K2AuF (R-3m)

This crystal was built from Rb2AuCl (R-3m) by replacing Cl by F, then replacing Rb by K.

Our DFT code relaxed the cell in r2SCAN, with our DFT code's soft PAW datasets, plane waves to 500 eV, Gaussian smearing of 0.1 eV. A copy was also relaxed with the hybrid HSE06 (our DFT code) and PBEsol (our DFT code).

Computing times, on virtual CPUs of a shared AMD EPYC server
Method | k-points | One run
r2SCAN (our DFT code) | 8×8×8 | 34 s on 1 CPU
r2SCAN (VASP) | 8×8×8 | not given
PBEsol (our DFT code) | 8×8×8 | 24 s on 1 CPU
r2SCAN-L (VASP) | 8×8×8 | not given
HSE06 (our DFT code) | 8×8×8 | 22 s on 6 CPUs
RPA@r2SCAN (VASP) | n/a | not given
One run is the wall time to compute the 4-atom cell from scratch, at fixed geometry with those k-points, plus any analysis of its bands, orbitals and charges, which differs between methods. The RPA's time for a cell covers about twenty starts of its program, on the primitive cell and several k-meshes, which count as one run.

A machine-learned potential finds that this structure, once disturbed, distorts and gains at least 11 meV per atom.

The crystal is trigonal (R-3m). Its primitive cell in extended XYZ format, in Å:
4
Lattice="2.0217 3.5017 0 -2.0217 3.5017 0 0 -2.3345 7.3527" pbc="T T T"
F 0 2.334 3.676
K 0 0 5.111
K 0 4.669 2.242
Au 0 0 0

Band gap (eV): r2SCAN gives 1.78, HSE06 gives 1.94, PBEsol gives 1.33
Formation energy (eV/atom): r2SCAN gives −1.525, HSE06 gives −1.416, PBEsol gives −1.323
Volume per atom (Å³): r2SCAN gives 26.03, HSE06 gives 27.43, PBEsol gives 25.37
Bulk modulus (GPa): HSE06 gives 18, PBEsol gives 20
Harmonic-mean electron mass (m_e): r2SCAN gives 0.494, HSE06 gives 0.490, PBEsol gives 0.478
Harmonic-mean hole mass (m_e): r2SCAN gives 1.62, HSE06 gives 1.16, PBEsol gives 1.60

In r2SCAN the gap is indirect; the valence edge is mainly Au s. Local-orbital vdW-DF2 in the program SIESTA disagrees on the harmonic-mean hole mass, giving 2.08 m_e.

At 0 K, PBEsol finds no imaginary vibration at the zone centre, though the machine-learned potential SevenNet-l3i5 finds a vibration that is very soft or unstable. The RPA's numerical error is about 5 meV per atom in a crystal with a clear gap and 15 in one without, or at times three times that, so it doesn't resolve smaller differences. In RPA@r2SCAN (VASP), at the r2SCAN geometry, this crystal's formation energy from the elements is −1.530 eV/atom.